InFeO3 (R3m)

InFeO3 was modelled from BiFeO3 (R3m) by replacing Bi by In.

VASP relaxed the cell in PBEsol, with PBE PAW potentials (O, Fe, In_d), a 520 eV cutoff, Gaussian smearing of 0.1 eV. That geometry also served for r2SCAN+rVV10 (VASP). A copy was also relaxed with the machine-learned potential MACE-MPA-0.

Computing times, on virtual CPUs of a shared server
Method | k-points | One run
PBEsol (VASP) | 10×10×10 | 2.4 min on 1 CPU
r2SCAN+rVV10 (VASP) | 10×10×10 | 5.2 min on 2 CPUs
MACE-MPA-0 | n/a | under 1 s on 1 CPU
One run is the wall time to compute the 5-atom cell from scratch, at fixed geometry with those k-points, plus any analysis of its bands, orbitals and charges, which differs between methods.

A machine-learned potential finds that this structure, once disturbed, distorts and gains at least 433 meV per atom. The density of states is a broadened average over interpolated bands, and can be 20% or more from the value at the Fermi level itself. PBEsol often misses the gap of magnetic compounds like this one. Bulk InFeO3 was computed with parallel spins. At its relaxed geometry under PBEsol, the lower of two antiparallel starts ends about 135 meV per magnetic atom higher, and no other order was tried.

Formation energy (eV/atom): PBEsol gives −1.122
Spin moment per atom (μB): PBEsol gives 0.54, r2SCAN+rVV10 gives 0.73
Volume per atom (Å³): PBEsol gives 10.70, MACE-MPA-0 gives 12.81
Density of states at E_F (states/eV per atom): PBEsol gives 0.49, r2SCAN+rVV10 gives 0.44

It has no band gap in PBEsol, and the states at the Fermi level are mainly Fe d.

At 0 K, MACE-MPA-0 finds it unstable, with imaginary vibration at the zone centre (down to 157i cm⁻¹).

The crystal is trigonal (R3m). Its primitive cell in fractional coordinates:
a, b, c = 3.769, 3.769, 3.769 Å; α, β, γ = 88.67°, 88.67°, 88.67°
O 0.9251 0.9251 0.437
O 0.9251 0.437 0.9251
O 0.437 0.9251 0.9251
Fe 0.9436 0.9436 0.9436
In 0.4964 0.4964 0.4964